Crystal record: Ga3AlP2N2 (Pmm2)

Ga3AlP2N2 was derived from Ga3AlN4 (Pmm2; itself made from GaN by substitution) by replacing 50% of the N by P in an ordered pattern.

We optimised the atoms and lattice with plane-wave r2SCAN in our DFT code, keeping the symmetry. We then ran the hybrid HSE06 (our DFT code) on the result. For comparison we relaxed it with PBEsol (our DFT code).

Computing times, on virtual CPUs of a shared AMD EPYC server
Method | k-points | One run
r2SCAN (our DFT code) | 11×6×8 | 1.9 min on 1 CPU
r2SCAN (VASP) | 11×6×8 | not given
PBEsol (our DFT code) | 11×6×8 | 52 s on 1 CPU
mBEEF (VASP) | 11×6×8 | not given
LAK (VASP) | 11×6×8 | not given
HSE06 (our DFT code) | 6×3×4 | 63 s on 1 CPU
M06-SX (VASP) | 6×3×4 | not given
One run is the wall time to compute the 8-atom cell from scratch, at fixed geometry with those k-points, plus any analysis of its bands, orbitals and charges, which differs between methods.

The formation energy's elemental references include orthorhombic P. The hardness isn't simulated, but is estimated as 0.151 times the shear modulus, by Teter's empirical rule. In tests on known covalent crystals, that was typically within 20% of the measured hardness, and at times 50% off. It leaves out the hardening of real samples by alloying, dopants and other defects.

The crystal is orthorhombic (Pmm2). Its primitive cell in extended XYZ format, in Å:
8
Lattice="3.5311 0 0 0 7.0158 0 0 0 4.9372" pbc="T T T"
N 1.766 5.228 1.264
N 1.766 1.788 1.264
P 0 3.508 3.676
P 0 0 3.716
Al 1.766 3.508 2.202
Ga 0 5.245 0.212
Ga 0 1.77 0.212
Ga 1.766 0 2.265

At 0 K, PBEsol finds no imaginary vibration at the zone centre. Its r2SCAN energy of mixing from Ga3AlN4 and Ga3AlP4 in the Pmm2 structure is +268 meV/atom.

Property | Method and value
Band gap (eV) | r2SCAN gives 0.00, HSE06 gives 0.39, PBEsol gives 0.00
Formation energy (eV/atom) | r2SCAN gives −0.466, PBEsol gives −0.381
Volume per atom (Å³) | r2SCAN gives 15.29, PBEsol gives 15.23
Bulk modulus (GPa) | PBEsol gives 120
Vickers hardness estimate (GPa) | PBEsol gives 9.8

It has no band gap in r2SCAN.